Relaxed structures: TaW6

Biaxial strain was applied to TaW6 in the (001) plane. Positive strain is tensile. Indices refer to the conventional cell of the ordered crystal (C2/m). On the cubic axes of the simpler crystal in which Ta and W aren't told apart, (001) is of the type {310}. The atoms and the rest of the lattice relaxed, so that the only stress is the imposed one.

TaW6 (C2/m), relaxed in r2SCAN (our DFT code):
{"group": "C2/m", "cell": {"a": 10.079, "b": 3.182, "c": 7.122, "beta": 98.12}, "sites": [["Ta", "2a", 0, 0, 0], ["W", "4i", 0.0728, 0.5, 0.7108], ["W", "4i", 0.1425, 0, 0.4287], ["W", "4i", 0.2162, 0.5, 0.1448]]}

TaW6 (C2/m), -1.2% biaxial strain in the (001) plane, relaxed in r2SCAN (our DFT code):
{"group": "C2/m", "cell": {"a": 9.958, "b": 3.144, "c": 7.189, "beta": 98.03}, "sites": [["Ta", "2a", 0, 0, 0], ["W", "4i", 0.0725, 0.5, 0.7109], ["W", "4i", 0.1426, 0, 0.4288], ["W", "4i", 0.2163, 0.5, 0.145]]}

TaW6 (C2/m), -1.2% biaxial strain in the (001) plane, relaxed in PBEsol (VASP):
{"group": "C2/m", "cell": {"a": 9.911, "b": 3.131, "c": 7.162, "beta": 98.04}, "sites": [["Ta", "2a", 0, 0, 0], ["W", "4i", 0.0724, 0.5, 0.7113], ["W", "4i", 0.1426, 0, 0.4289], ["W", "4i", 0.216, 0.5, 0.1448]]}

TaW6 (C2/m), -2.4% biaxial strain in the (001) plane, relaxed in r2SCAN (our DFT code):
{"group": "C2/m", "cell": {"a": 9.837, "b": 3.106, "c": 7.26, "beta": 97.86}, "sites": [["Ta", "2a", 0, 0, 0], ["W", "4i", 0.0723, 0.5, 0.7109], ["W", "4i", 0.1426, 0, 0.4289], ["W", "4i", 0.2163, 0.5, 0.1452]]}

TaW6 (C2/m), -2.4% biaxial strain in the (001) plane, relaxed in PBEsol (VASP):
{"group": "C2/m", "cell": {"a": 9.791, "b": 3.093, "c": 7.236, "beta": 97.84}, "sites": [["Ta", "2a", 0, 0, 0], ["W", "4i", 0.0722, 0.5, 0.7113], ["W", "4i", 0.1426, 0, 0.429], ["W", "4i", 0.216, 0.5, 0.145]]}

TaW6 (C2/m), -3.6% biaxial strain in the (001) plane, relaxed in r2SCAN (our DFT code):
{"group": "C2/m", "cell": {"a": 9.716, "b": 3.068, "c": 7.343, "beta": 97.65}, "sites": [["Ta", "2a", 0, 0, 0], ["W", "4i", 0.072, 0.5, 0.7109], ["W", "4i", 0.1426, 0, 0.429], ["W", "4i", 0.2164, 0.5, 0.1454]]}

TaW6 (C2/m), -3.6% biaxial strain in the (001) plane, relaxed in PBEsol (VASP):
{"group": "C2/m", "cell": {"a": 9.671, "b": 3.055, "c": 7.317, "beta": 97.54}, "sites": [["Ta", "2a", 0, 0, 0], ["W", "4i", 0.072, 0.5, 0.7112], ["W", "4i", 0.1426, 0, 0.429], ["W", "4i", 0.216, 0.5, 0.1452]]}

TaW6 (C2/m), -3.6% biaxial strain in the (001) plane, other dimensions held, relaxed in r2SCAN (our DFT code):
{"group": "C2/m", "cell": {"a": 9.716, "b": 3.068, "c": 7.117, "beta": 97.83}, "sites": [["Ta", "2a", 0, 0, 0], ["W", "4i", 0.0723, 0.5, 0.7114], ["W", "4i", 0.1426, 0, 0.429], ["W", "4i", 0.2159, 0.5, 0.1448]]}

TaW6 (C2/m), -3.6% biaxial strain in the (001) plane, other dimensions held, relaxed in PBEsol (VASP):
{"group": "C2/m", "cell": {"a": 9.671, "b": 3.055, "c": 7.088, "beta": 97.86}, "sites": [["Ta", "2a", 0, 0, 0], ["W", "4i", 0.0723, 0.5, 0.7118], ["W", "4i", 0.1426, 0, 0.4291], ["W", "4i", 0.2156, 0.5, 0.1445]]}
